Orthorhombic HfV2Al3In from first principles

HfV2Al3In was built from HfV2Ga4 (I4/mmm) by replacing Ga by In, then replacing 75% of the In by Al in an ordered pattern.

How was it computed?
The geometry is from r2SCAN (our DFT code, 500 eV cutoff) under symmetry constraints. Values from the hybrid HSE06 (our DFT code) and PBEsol (our DFT code) follow a separate relaxation.

Computing times, on virtual CPUs of a shared AMD EPYC server
Method | k-points | One run
r2SCAN (our DFT code) | 9×9×9 | 97 s on 1 CPU
PBEsol (our DFT code) | 9×9×9 | 58 s on 1 CPU
LAK (VASP) | 9×9×9 | not given
HSE06 (our DFT code) | 7×7×7 | 84 s on 4 CPUs
One run is the wall time to compute the 7-atom cell from scratch, at fixed geometry with those k-points, plus any analysis of its bands, orbitals and charges, which differs between methods.

HSE06 tends to make a metal's bands too wide and its moments too large, so a GGA is often nearer to measurement. The density of states is a broadened average over interpolated bands, and can be 20% or more from the value at the Fermi level itself.

Where are the atoms?
The crystal is orthorhombic (Fmm2). Its primitive cell in extended XYZ format, in Å:
7
Lattice="-3.3539 3.3539 2.5946 3.3539 -3.3539 2.5946 3.3002 3.3002 -2.5946" pbc="T T T"
V -0.035 3.319 1.297
V 3.319 -0.035 1.297
In 2.037 2.037 0
Al 1.249 1.249 2.595
Al 1.397 -1.35 2.595
Al -1.35 1.397 2.595
Hf 3.284 3.284 2.595

What is known of its stability?
At 0 K, r2SCAN finds no imaginary vibration at the zone centre. Its r2SCAN energy of mixing from HfV2In4 and HfV2Al4 in the I4/mmm structure is +25 meV/atom.

What does the calculation predict?
Formation energy (eV/atom): r2SCAN gives −0.256, HSE06 gives −0.262, PBEsol gives −0.209
Volume per atom (Å³): r2SCAN gives 16.41, HSE06 gives 16.34, PBEsol gives 16.19
Bulk modulus (GPa): HSE06 gives 135, PBEsol gives 133
Density of states within 0.4 eV of E_F (states/eV per atom): r2SCAN gives 0.54, HSE06 gives 0.38, PBEsol gives 0.59
Shear modulus (GPa): HSE06 gives 82, PBEsol gives 83
Debye temperature from elasticity (K): HSE06 gives 448, PBEsol gives 451

It has no band gap in r2SCAN, and the states at the Fermi level are mainly V d and Hf d. It has none in HSE06 either.